Relaxed structures: RbMo3S3

The amount of Mn in RbMo3S3 was varied, by putting it in place of one Mo atom in cells of 28 and 14 atoms. In each cell the atoms and the lattice relaxed.

RbMo3S3 (P63/m), relaxed in HISS:
{"group": "P6_3/m", "cell": {"a": 9.124, "c": 4.388}, "sites": [["Mo", "6h", 0.0285, 0.8519, 0.25], ["Rb", "2c", "1/3", "2/3", 0.25], ["S", "6h", 0.0558, 0.7185, 0.75]]}

RbMo3S3 (P63/m), relaxed in HSE06:
{"group": "P6_3/m", "cell": {"a": 9.176, "c": 4.404}, "sites": [["Mo", "6h", 0.0293, 0.852, 0.25], ["Rb", "2c", "1/3", "2/3", 0.25], ["S", "6h", 0.057, 0.7206, 0.75]]}

Mn substituting for Mo in RbMo3S3 (P63/m), 8.33% Mn, spin-polarized, relaxed in r2SCAN:
28
Lattice="0 0 8.8453 4.4878 7.8675 0 -4.5665 7.9129 0" pbc="T T T"
Mo -0.558 1.444 1.106
Rb -0.054 5.251 1.106
Mo 3.53 6.686 1.106
Mo -3.056 7.692 1.106
S 1.645 8.326 1.106
S -2.756 10.159 1.106
S 0.952 13.096 1.106
S -1.035 2.692 3.251
S 2.676 5.633 3.314
S -1.72 7.467 3.314
Mo 2.994 8.117 3.314
Mo -3.633 9.109 3.315
Rb -0.032 10.527 3.309
Mo 0.476 14.362 3.311
Mn -0.515 1.325 5.528
Rb -0.063 5.187 5.528
Mo 3.541 6.681 5.528
Mo -3.064 7.679 5.528
S 1.747 8.377 5.528
S -2.86 10.126 5.528
S 0.956 13.084 5.528
S 2.676 5.633 7.743
S -1.72 7.467 7.743
Mo 2.994 8.117 7.742
Mo -3.633 9.109 7.742
Rb -0.032 10.527 7.748
Mo 0.476 14.362 7.745
S -1.035 2.692 7.806

Mn substituting for Mo in RbMo3S3 (P63/m), 8.33% Mn, spin-polarized, relaxed in PBEsol (doubtful):
28
Lattice="0 0 8.7553 4.4154 7.7555 0 -4.508 7.8089 0" pbc="T T T"
Mo -0.564 1.432 1.094
Rb -0.061 5.162 1.094
Mo 3.462 6.557 1.094
Mo -2.988 7.588 1.094
S 1.608 8.184 1.094
S -2.729 10.027 1.094
S 0.945 12.908 1.094
S -1.031 2.639 3.341
S 2.638 5.533 3.289
S -1.69 7.379 3.292
Mo 2.918 7.995 3.288
Mo -3.577 9.01 3.287
Rb -0.041 10.384 3.26
Mo 0.476 14.133 3.275
Mn -0.53 1.356 5.472
Rb -0.069 5.146 5.472
Mo 3.476 6.579 5.472
Mo -3.017 7.59 5.472
S 1.748 8.301 5.472
S -2.9 10.015 5.472
S 0.938 12.908 5.472
S -1.031 2.639 7.603
S 2.638 5.533 7.655
S -1.69 7.379 7.652
Mo 2.918 7.995 7.656
Mo -3.577 9.01 7.657
Rb -0.041 10.384 7.684
Mo 0.476 14.133 7.669

Mn substituting for Mo in RbMo3S3 (P63/m), 16.7% Mn, spin-polarized, relaxed in r2SCAN:
14
Lattice="0 0 4.3761 4.5079 7.851 0 -4.5767 7.8895 0" pbc="T T T"
Mn -0.544 1.385 1.094
Rb -0.055 5.2 1.094
Mo 3.556 6.679 1.094
Mo -3.073 7.68 1.094
S 1.704 8.315 1.094
S -2.797 10.125 1.094
S 0.975 13.046 1.094
S -1.033 2.663 3.282
S 2.703 5.619 3.282
S -1.733 7.448 3.282
Mo 3.018 8.119 3.282
Mo -3.66 9.104 3.282
Rb -0.036 10.484 3.282
Mo 0.493 14.317 3.282

Mn substituting for Mo in RbMo3S3 (P63/m), 16.7% Mn, spin-polarized, relaxed in PBEsol:
14
Lattice="0 0 4.3528 4.3683 7.7448 0 -4.5103 7.826 0" pbc="T T T"
Mn -0.527 1.375 1.088
Rb -0.104 5.12 1.088
Mo 3.425 6.576 1.088
Mo -3.013 7.604 1.088
S 1.687 8.296 1.088
S -2.868 10.035 1.088
S 0.886 12.895 1.088
S -1.014 2.625 3.265
S 2.586 5.534 3.265
S -1.693 7.382 3.265
Mo 2.892 8.009 3.265
Mo -3.595 9.024 3.265
Rb -0.081 10.392 3.265
Mo 0.427 14.129 3.265
